Relaxed structures: TiPdCuIn

Films of TiPdCuIn with (110) faces were cut to different thicknesses. Each has the bulk's composition, and bare surfaces. The in-plane lattice was held at the bulk's, and all atoms relaxed.

The (110) surface of TiPdCuIn (F-43m), 4.4 Å film, relaxed in r2SCAN:
8
Lattice="6.3097 0 0 0 4.4617 0 0 0 15.2174" pbc="T T F"
In 0.046 2.231 6.292
Cu 1.772 0 6.428
Pd 4.53 0 6.392
Ti 3.117 2.231 6.981
Ti 6.272 0 8.237
Pd 1.375 2.231 8.826
Cu 4.927 2.231 8.79
In 3.201 0 8.925

The (110) surface of TiPdCuIn (F-43m), 4.4 Å film, relaxed in PBEsol:
8
Lattice="6.2716 0 0 0 4.4347 0 0 0 15.2174" pbc="T T F"
In 0.031 2.217 6.295
Cu 1.761 0 6.444
Pd 4.507 0 6.423
Ti 3.108 2.217 6.963
Ti 6.244 0 8.255
Pd 1.371 2.217 8.795
Cu 4.897 2.217 8.773
In 3.167 0 8.922

The (110) surface of TiPdCuIn (F-43m), 6.7 Å film, relaxed in r2SCAN:
12
Lattice="6.3097 0 0 0 4.4617 0 0 0 17.4347" pbc="T T F"
In 0.031 2.231 6.285
Cu 1.623 0 6.494
Pd 4.682 0 6.601
Ti 3.151 2.231 6.652
In 3.1 0 8.717
Ti 6.275 0 8.717
Pd 1.483 2.231 8.717
Cu 4.869 2.231 8.717
Pd 4.682 0 10.833
Ti 3.151 2.231 10.782
Cu 1.623 0 10.941
In 0.031 2.231 11.15

The (110) surface of TiPdCuIn (F-43m), 6.7 Å film, relaxed in PBEsol:
12
Lattice="6.2716 0 0 0 4.4347 0 0 0 17.4347" pbc="T T F"
In 0.026 2.217 6.3
Cu 1.609 0 6.511
Pd 4.651 0 6.604
Ti 3.14 2.217 6.666
In 3.085 0 8.717
Ti 6.24 0 8.717
Pd 1.474 2.217 8.717
Cu 4.841 2.217 8.717
Pd 4.651 0 10.831
Ti 3.14 2.217 10.768
Cu 1.609 0 10.924
In 0.026 2.217 11.134

The (110) surface of TiPdCuIn (F-43m), 8.9 Å film, relaxed in r2SCAN:
16
Lattice="6.3097 0 0 0 4.4617 0 0 0 19.6521" pbc="T T F"
In 6.291 2.231 6.301
Ti 3.169 2.231 6.499
Cu 1.703 0 6.624
Pd 4.622 0 6.636
Pd 1.604 2.231 8.546
Cu 4.719 2.231 8.57
Ti 6.289 0 8.67
In 3.152 0 8.89
In 6.307 2.231 10.762
Ti 3.134 2.231 10.982
Cu 1.564 0 11.082
Pd 4.758 0 11.106
Pd 1.467 2.231 13.016
Cu 4.858 2.231 13.028
Ti 0.015 0 13.153
In 3.136 0 13.351

The (110) surface of TiPdCuIn (F-43m), 8.9 Å film, relaxed in PBEsol:
16
Lattice="6.2716 0 0 0 4.4347 0 0 0 19.6521" pbc="T T F"
In 6.251 2.217 6.318
Ti 3.154 2.217 6.51
Cu 1.691 0 6.654
Pd 4.592 0 6.655
Pd 1.601 2.217 8.544
Cu 4.683 2.217 8.57
Ti 6.252 0 8.682
In 3.135 0 8.909
In 6.271 2.217 10.743
Ti 3.116 2.217 10.97
Cu 1.547 0 11.082
Pd 4.736 0 11.108
Pd 1.456 2.217 12.997
Cu 4.827 2.217 12.998
Ti 0.018 0 13.142
In 3.116 0 13.334

The (110) surface of TiPdCuIn (F-43m), 11.1 Å film, relaxed in r2SCAN:
20
Lattice="6.3097 0 0 0 4.4617 0 0 0 21.8694" pbc="T T F"
In 6.297 2.231 6.337
Cu 1.695 0 6.558
Pd 4.618 0 6.583
Ti 3.163 2.231 6.561
Ti 6.292 0 8.622
Pd 1.566 2.231 8.642
Cu 4.772 2.231 8.681
In 3.144 0 8.815
Cu 1.489 0 10.935
Pd 4.805 0 10.935
In 0.022 2.231 10.935
Ti 3.155 2.231 10.935
In 3.144 0 13.055
Ti 6.292 0 13.247
Pd 1.566 2.231 13.227
Cu 4.772 2.231 13.189
Cu 1.695 0 15.311
Pd 4.618 0 15.286
Ti 3.163 2.231 15.309
In 6.297 2.231 15.533

The (110) surface of TiPdCuIn (F-43m), 11.1 Å film, relaxed in PBEsol:
20
Lattice="6.2716 0 0 0 4.4347 0 0 0 21.8694" pbc="T T F"
In 6.253 2.217 6.362
Cu 1.683 0 6.593
Pd 4.587 0 6.603
Ti 3.151 2.217 6.591
Ti 6.253 0 8.636
Pd 1.554 2.217 8.65
Cu 4.743 2.217 8.699
In 3.126 0 8.834
Cu 1.475 0 10.935
Pd 4.784 0 10.935
In 0.027 2.217 10.935
Ti 3.136 2.217 10.935
In 3.126 0 13.036
Ti 6.253 0 13.234
Pd 1.554 2.217 13.219
Cu 4.743 2.217 13.17
Cu 1.683 0 15.276
Pd 4.587 0 15.266
Ti 3.151 2.217 15.278
In 6.253 2.217 15.508
